Relaxed structures: Ca3TaNb3N8

One point defect at a time was put into Ca3TaNb3N8: Ca vacancy; Ta-on-Nb antisite. The perfect cell has 30 atoms. Its lattice was held, and the atoms relaxed.

A neutral Ca vacancy in Ca3TaNb3N8 (R-3m), 30-atom cell, relaxed in r2SCAN:
{"group": "C2/m", "cell": {"a": 10.842, "b": 6.26, "c": 11.799, "beta": 107.84}, "sites": [["Ca", "2d", 0, 0.5, 0.5], ["Ca", "4e", 0.25, 0.25, 0], ["Ca", "4f", 0.25, 0.25, 0.5], ["N", "4i", 0.1158, 0.5, 0.8517], ["N", "4i", 0.116, 0, 0.8501], ["N", "4i", 0.122, 0.5, 0.3561], ["N", "4i", 0.1244, 0, 0.3479], ["N", "8j", 0.1317, 0.2542, 0.6466], ["N", "8j", 0.1431, 0.2494, 0.1557], ["Nb", "4i", 0.2271, 0, 0.7348], ["Nb", "8j", 0.0131, 0.2502, 0.2384], ["Ta", "4i", 0.2432, 0.5, 0.7501]]}

A neutral Ca vacancy in Ca3TaNb3N8 (R-3m), 30-atom cell, relaxed in PBEsol:
{"group": "C2/m", "cell": {"a": 10.763, "b": 6.214, "c": 11.721, "beta": 107.82}, "sites": [["Ca", "2d", 0, 0.5, 0.5], ["Ca", "4e", 0.25, 0.25, 0], ["Ca", "4f", 0.25, 0.25, 0.5], ["N", "4i", 0.1169, 0, 0.8513], ["N", "4i", 0.1172, 0.5, 0.8526], ["N", "4i", 0.1214, 0.5, 0.3575], ["N", "4i", 0.1222, 0, 0.3499], ["N", "8j", 0.1313, 0.2537, 0.6468], ["N", "8j", 0.1408, 0.2508, 0.1557], ["Nb", "4i", 0.2344, 0, 0.7383], ["Nb", "8j", 0.0087, 0.2487, 0.2415], ["Ta", "4i", 0.2461, 0.5, 0.7512]]}

A neutral Ta-on-Nb antisite in Ca3TaNb3N8 (R-3m), 30-atom cell, relaxed in r2SCAN:
{"group": "C2/m", "cell": {"a": 10.842, "b": 6.26, "c": 11.799, "beta": 107.84}, "sites": [["Ca", "4i", 0.2495, 0, 0.2494], ["Ca", "8j", 0.0001, 0.2504, 0.7506], ["N", "4i", 0.1286, 0, 0.3922], ["N", "4i", 0.1298, 0.5, 0.3995], ["N", "4i", 0.1302, 0, 0.8996], ["N", "4i", 0.1306, 0.5, 0.8911], ["N", "8j", 0.1148, 0.2525, 0.5997], ["N", "8j", 0.1153, 0.2452, 0.1007], ["Nb", "2b", 0, 0.5, 0], ["Nb", "4e", 0.25, 0.25, 0], ["Nb", "4f", 0.25, 0.25, 0.5], ["Ta", "2a", 0, 0, 0], ["Ta", "2c", 0, 0, 0.5], ["Ta", "2d", 0, 0.5, 0.5]]}

A neutral Ta-on-Nb antisite in Ca3TaNb3N8 (R-3m), 30-atom cell, relaxed in PBEsol:
{"group": "C2/m", "cell": {"a": 10.763, "b": 6.214, "c": 11.721, "beta": 107.82}, "sites": [["Ca", "4i", 0.2496, 0, 0.2495], ["Ca", "8j", 0.0001, 0.2504, 0.7506], ["N", "4i", 0.1289, 0, 0.3916], ["N", "4i", 0.1301, 0.5, 0.3986], ["N", "4i", 0.1304, 0, 0.8986], ["N", "4i", 0.1305, 0.5, 0.8909], ["N", "8j", 0.1155, 0.2522, 0.601], ["N", "8j", 0.1159, 0.2461, 0.1017], ["Nb", "2b", 0, 0.5, 0], ["Nb", "4e", 0.25, 0.25, 0], ["Nb", "4f", 0.25, 0.25, 0.5], ["Ta", "2a", 0, 0, 0], ["Ta", "2c", 0, 0, 0.5], ["Ta", "2d", 0, 0.5, 0.5]]}
